Relaxed structures: Zr2Br5Cl3

Biaxial strain was applied to Zr2Br5Cl3 in the (010) plane. Positive strain is tensile. Indices refer to the conventional cell of the ordered crystal (P1). The atoms and the rest of the lattice relaxed, so that the only stress is the imposed one.

Zr2Br5Cl3 (P1), relaxed in LDA (CP2K):
10
Lattice="0.0511 1.8142 -6.0365 7.5372 -0.0072 -0.0099 0.0583 -6.2221 0.0096" pbc="T T T"
Zr 1.292 0.266 -6.027
Cl 0.865 -1.789 -4.721
Br 4.808 -1.858 -4.517
Br 6.723 1.262 -4.54
Br 2.827 1.226 -4.37
Br 2.841 -2.492 -1.594
Cl 4.919 -5.673 -1.536
Br 6.729 -2.595 -1.545
Cl 0.865 -5.727 -1.304
Zr 6.364 -4.694 -0.031

Zr2Br5Cl3 (P1), -2.4% biaxial strain in the (010) plane, relaxed in PBE+D3(BJ) (VASP):
10
Lattice="0.0427 1.7562 -6.2857 7.5759 0.0001 0.0029 0.0527 -6.2155 -0.0466" pbc="T T T"
Zr 1.317 0.208 -6.295
Cl 0.87 -1.863 -4.977
Br 4.821 -1.919 -4.734
Br 6.753 1.196 -4.747
Br 2.844 1.166 -4.593
Br 2.86 -2.494 -1.665
Cl 4.899 -5.641 -1.593
Br 6.754 -2.566 -1.59
Cl 0.87 -5.703 -1.392
Zr 6.369 -4.681 -0.061

Zr2Br5Cl3 (P1), -2.4% biaxial strain in the (010) plane, relaxed in LDA (CP2K):
10
Lattice="0.0469 1.7383 -6.107 7.3583 -0.0072 -0.0058 0.0572 -6.0721 -0.0227" pbc="T T T"
Zr 1.292 0.227 -6.11
Cl 0.867 -1.811 -4.798
Br 4.659 -1.824 -4.575
Br 6.552 1.173 -4.588
Br 2.795 1.194 -4.431
Cl 4.736 -5.551 -1.563
Br 2.812 -2.47 -1.628
Br 6.551 -2.504 -1.575
Cl 0.864 -5.556 -1.356
Zr 6.183 -4.583 -0.053

Zr2Br5Cl3 (P1), -1.2% biaxial strain in the (010) plane, relaxed in PBE+D3(BJ) (VASP):
10
Lattice="0.0441 1.8238 -6.2629 7.669 0.0001 0.0019 0.0533 -6.2921 -0.0012" pbc="T T T"
Zr 1.315 0.256 -6.26
Cl 0.869 -1.817 -4.934
Br 4.902 -1.9 -4.695
Br 6.842 1.278 -4.731
Br 2.86 1.22 -4.575
Br 6.845 -2.62 -1.562
Br 2.874 -2.516 -1.636
Cl 4.991 -5.708 -1.55
Cl 0.869 -5.797 -1.34
Zr 6.465 -4.738 -0.027

Zr2Br5Cl3 (P1), -1.2% biaxial strain in the (010) plane, relaxed in LDA (CP2K):
10
Lattice="0.0484 1.7762 -6.0707 7.4487 -0.0073 -0.0071 0.0579 -6.1471 -0.0068" pbc="T T T"
Zr 1.292 0.246 -6.068
Cl 0.866 -1.8 -4.758
Br 6.638 1.217 -4.562
Br 4.733 -1.84 -4.545
Br 2.813 1.212 -4.402
Br 2.828 -2.483 -1.609
Br 6.641 -2.55 -1.559
Cl 4.827 -5.613 -1.547
Cl 0.864 -5.642 -1.331
Zr 6.274 -4.639 -0.041

Zr2Br5Cl3 (P1), +1.2% biaxial strain in the (010) plane, relaxed in PBE+D3(BJ) (VASP):
10
Lattice="0.0488 1.8877 -6.2098 7.8553 0.0001 -0.0027 0.0546 -6.4449 0.019" pbc="T T T"
Zr 1.312 0.283 -6.198
Cl 0.87 -1.811 -4.882
Br 5.07 -1.957 -4.655
Br 7.023 1.353 -4.701
Br 2.881 1.23 -4.522
Br 2.89 -2.536 -1.617
Cl 5.186 -5.822 -1.539
Br 7.029 -2.709 -1.539
Cl 0.874 -5.966 -1.299
Zr 6.659 -4.851 -0.015

Zr2Br5Cl3 (P1), +1.2% biaxial strain in the (010) plane, relaxed in LDA (CP2K):
10
Lattice="0.0548 1.8433 -6.0048 7.6297 -0.0075 -0.0142 0.0592 -6.2964 0.0173" pbc="T T T"
Zr 1.293 0.277 -5.99
Cl 0.865 -1.788 -4.69
Br 4.889 -1.89 -4.499
Br 6.813 1.295 -4.524
Br 2.838 1.225 -4.333
Br 2.852 -2.495 -1.586
Cl 5.019 -5.73 -1.538
Br 6.822 -2.638 -1.536
Cl 0.868 -5.809 -1.284
Zr 6.46 -4.75 -0.029

Zr2Br5Cl3 (P1), +2.4% biaxial strain in the (010) plane, relaxed in PBE+D3(BJ) (VASP):
10
Lattice="0.053 1.9208 -6.1871 7.9485 0.0001 -0.0072 0.0553 -6.5214 0.0308" pbc="T T T"
Zr 1.311 0.297 -6.169
Cl 0.872 -1.807 -4.859
Br 7.113 1.391 -4.694
Br 5.159 -1.987 -4.637
Br 2.886 1.232 -4.491
Br 2.896 -2.541 -1.609
Cl 5.287 -5.875 -1.54
Br 7.123 -2.754 -1.531
Cl 0.878 -6.051 -1.275
Zr 6.759 -4.908 -0.012

Zr2Br5Cl3 (P1), +2.4% biaxial strain in the (010) plane, relaxed in LDA (CP2K):
10
Lattice="0.0607 1.8801 -5.9776 7.7202 -0.0076 -0.0213 0.0599 -6.3712 0.0333" pbc="T T T"
Zr 1.295 0.296 -5.956
Cl 0.868 -1.778 -4.659
Br 4.973 -1.916 -4.479
Br 6.902 1.338 -4.514
Br 2.846 1.23 -4.296
Br 2.859 -2.497 -1.577
Cl 5.121 -5.785 -1.539
Br 6.913 -2.683 -1.527
Cl 0.871 -5.893 -1.256
Zr 6.555 -4.805 -0.024

Zr2Br5Cl3 (P1), +2.4% biaxial strain in the (010) plane, other dimensions held, relaxed in PBE+D3(BJ) (VASP):
10
Lattice="0.0473 1.896 -6.2338 7.9485 0.0001 0 0.0553 -6.5213 0.0047" pbc="T T T"
Zr 1.305 0.272 -6.223
Cl 0.867 -1.837 -4.921
Br 5.158 -2.02 -4.686
Br 7.109 1.362 -4.732
Br 2.878 1.199 -4.537
Cl 5.287 -5.866 -1.559
Br 2.894 -2.532 -1.624
Br 7.123 -2.75 -1.538
Cl 0.877 -6.046 -1.301
Zr 6.758 -4.908 -0.024

Zr2Br5Cl3 (P1), +2.4% biaxial strain in the (010) plane, other dimensions held, relaxed in LDA (CP2K):
10
Lattice="0.052 1.8534 -6.0363 7.7201 -0.0076 -0.01 0.06 -6.3711 0.0057" pbc="T T T"
Zr 1.286 0.269 -6.021
Cl 0.858 -1.81 -4.735
Br 6.895 1.307 -4.56
Br 4.969 -1.954 -4.534
Br 2.835 1.191 -4.35
Cl 5.122 -5.771 -1.561
Br 2.857 -2.488 -1.594
Br 6.914 -2.678 -1.532
Cl 0.87 -5.888 -1.282
Zr 6.554 -4.805 -0.035
